Computed properties of V2IrC (P63/mmc)

The starting structure is a calculated one, made by putting other elements into a structure from the Materials Project or the Crystallography Open Database and relaxing it with the learned potential PET-OMat.

Our DFT code relaxed the cell in r2SCAN, with our DFT code's soft PAW datasets, plane waves to 500 eV, Gaussian smearing of 0.1 eV. That geometry also served for the hybrid HSE06 (our DFT code). A copy was also relaxed with PBEsol (our DFT code) and the machine-learned potential PET-OMat-S.

Computing times, on virtual CPUs of a shared AMD EPYC server
Method | k-points | One run
r2SCAN (our DFT code) | 15×15×3 | 45 s on 1 CPU
r2SCAN (GPAW) | 15×15×3 | not given
PBEsol (our DFT code) | 15×15×3 | 23 s on 1 CPU
r2SCAN+SOC (our DFT code) | 15×15×3 | 88 s on 1 CPU
v2-sregTM (VASP) | 15×15×3 | not given
HSE06 (our DFT code) | 14×14×3 | 32 s on 8 CPUs
PET-OMat-S | n/a | under 1 s on 1 CPU
One run is the wall time to compute the 8-atom cell from scratch, at fixed geometry with those k-points, plus any analysis of its bands, orbitals and charges, which differs between methods.

The formation energy's elemental references include diamond-cubic C. HSE06 tends to make a metal's bands too wide and its moments too large, so a GGA is often nearer to measurement. The density of states is a broadened average over interpolated bands, and can be 20% or more from the value at the Fermi level itself.

The crystal is hexagonal, P63/mmc (No. 194), with a = 2.840 Å, c = 13.035 Å. Its sites are C 2a (0, 0, 0); V 4f (2/3, 1/3, 0.0872); Ir 2c (1/3, 2/3, 1/4).

Property | Method and value
Formation energy (eV/atom) | r2SCAN gives −0.649, PBEsol gives −0.601, PET-OMat-S gives −0.578
Volume per atom (Å³) | r2SCAN gives 11.38, PBEsol gives 11.20, PET-OMat-S gives 11.61
Bulk modulus (GPa) | PBEsol gives 298, PET-OMat-S gives 263
Density of states at E_F (states/eV per atom) | r2SCAN gives 0.58, HSE06 gives 0.45, PBEsol gives 0.62
Shear modulus (GPa) | PBEsol gives 167, PET-OMat-S gives 139
Debye temperature from elasticity (K) | PBEsol gives 567, PET-OMat-S gives 522
Highest phonon at Γ (cm⁻¹) | PBEsol gives 738, PET-OMat-S gives 722

It has no band gap in r2SCAN, and the states at the Fermi level are mainly V d and Ir d. It has none in HSE06 either.

At 0 K, PBEsol finds no imaginary vibration at the zone centre.